Relaxed structures: AuAg2SiSe4

In AuAg2SiSe4, one Si atom in 4 was replaced by Al or Sb. All runs used one cell of 32 atoms, in which the atoms and the lattice relaxed.

AuAg2SiSe4 (I-42m), relaxed in PBEsol:
{"group": "I-42m", "cell": {"a": 5.773, "c": 11.571}, "sites": [["Ag", "4d", 0, 0.5, 0.25], ["Au", "2a", 0, 0, 0], ["Se", "8i", 0.2303, 0.2303, 0.3851], ["Si", "2b", 0, 0, 0.5]]}

AuAg2SiSe4 (I-42m), relaxed in HSE06:
{"group": "I-42m", "cell": {"a": 5.855, "c": 11.699}, "sites": [["Ag", "4d", 0, 0.5, 0.25], ["Au", "2a", 0, 0, 0], ["Se", "8i", 0.2264, 0.2264, 0.3888], ["Si", "2b", 0, 0, 0.5]]}

Al substituting for Si in AuAg2SiSe4 (I-42m), 1 in 4, relaxed in r2SCAN:
{"group": "I-4m2", "cell": {"a": 8.26, "c": 23.408}, "sites": [["Ag", "16j", 0.2465, 0.2466, 0.375], ["Al", "2a", 0, 0, 0], ["Au", "4e", 0, 0, 0.2471], ["Au", "4f", 0, 0.5, 0.5071], ["Se", "8i", 0, 0.2305, 0.4451], ["Se", "8i", 0, 0.2325, 0.9402], ["Se", "8i", 0, 0.2704, 0.6951], ["Se", "8i", 0, 0.275, 0.1927], ["Si", "2b", 0, 0, 0.5], ["Si", "2c", 0, 0.5, 0.25], ["Si", "2d", 0, 0.5, 0.75]]}

Al substituting for Si in AuAg2SiSe4 (I-42m), 1 in 4, relaxed in PBEsol:
{"group": "I-4m2", "cell": {"a": 8.162, "c": 23.251}, "sites": [["Ag", "16j", 0.2465, 0.2476, 0.6252], ["Al", "2a", 0, 0, 0], ["Au", "4e", 0, 0, 0.2469], ["Au", "4f", 0, 0.5, 0.5035], ["Se", "8i", 0, 0.233, 0.4435], ["Se", "8i", 0, 0.2366, 0.9395], ["Se", "8i", 0, 0.2669, 0.6942], ["Se", "8i", 0, 0.2721, 0.1915], ["Si", "2b", 0, 0, 0.5], ["Si", "2c", 0, 0.5, 0.25], ["Si", "2d", 0, 0.5, 0.75]]}

Al substituting for Si in AuAg2SiSe4 (I-42m), 1 in 4, relaxed in HSE06:
{"group": "I-4m2", "cell": {"a": 8.304, "c": 23.355}, "sites": [["Ag", "16j", 0.2473, 0.2475, 0.6249], ["Al", "2a", 0, 0, 0], ["Au", "4e", 0, 0, 0.248], ["Au", "4f", 0, 0.5, 0.5072], ["Se", "8i", 0, 0.2294, 0.4457], ["Se", "8i", 0, 0.233, 0.9414], ["Se", "8i", 0, 0.2714, 0.6955], ["Se", "8i", 0, 0.2751, 0.1936], ["Si", "2b", 0, 0, 0.5], ["Si", "2c", 0, 0.5, 0.25], ["Si", "2d", 0, 0.5, 0.75]]}

Sb substituting for Si in AuAg2SiSe4 (I-42m), 1 in 4, relaxed in r2SCAN:
{"group": "I-4m2", "cell": {"a": 8.277, "c": 23.739}, "sites": [["Ag", "16j", 0.2373, 0.2449, 0.3723], ["Au", "4e", 0, 0, 0.2459], ["Au", "4f", 0, 0.5, 0.503], ["Sb", "2a", 0, 0, 0], ["Se", "8i", 0, 0.229, 0.4447], ["Se", "8i", 0, 0.2457, 0.935], ["Se", "8i", 0, 0.2703, 0.6962], ["Se", "8i", 0, 0.2758, 0.1934], ["Si", "2b", 0, 0, 0.5], ["Si", "2c", 0, 0.5, 0.25], ["Si", "2d", 0, 0.5, 0.75]]}

Sb substituting for Si in AuAg2SiSe4 (I-42m), 1 in 4, relaxed in PBEsol:
{"group": "I-4m2", "cell": {"a": 8.188, "c": 23.525}, "sites": [["Ag", "16j", 0.2387, 0.2456, 0.3724], ["Au", "4e", 0, 0, 0.2465], ["Au", "4f", 0, 0.5, 0.5026], ["Sb", "2a", 0, 0, 0], ["Se", "8i", 0, 0.2325, 0.4436], ["Se", "8i", 0, 0.2503, 0.9337], ["Se", "8i", 0, 0.2669, 0.6952], ["Se", "8i", 0, 0.2727, 0.1923], ["Si", "2b", 0, 0, 0.5], ["Si", "2c", 0, 0.5, 0.25], ["Si", "2d", 0, 0.5, 0.75]]}

Sb substituting for Si in AuAg2SiSe4 (I-42m), 1 in 4, relaxed in HSE06:
{"group": "I-4m2", "cell": {"a": 8.306, "c": 23.759}, "sites": [["Ag", "16j", 0.2399, 0.2461, 0.3725], ["Au", "4e", 0, 0, 0.247], ["Au", "4f", 0, 0.5, 0.0007], ["Sb", "2a", 0, 0, 0], ["Se", "8i", 0, 0.2266, 0.4443], ["Se", "8i", 0, 0.2448, 0.937], ["Se", "8i", 0, 0.2715, 0.6966], ["Se", "8i", 0, 0.2758, 0.1944], ["Si", "2b", 0, 0, 0.5], ["Si", "2c", 0, 0.5, 0.25], ["Si", "2d", 0, 0.5, 0.75]]}
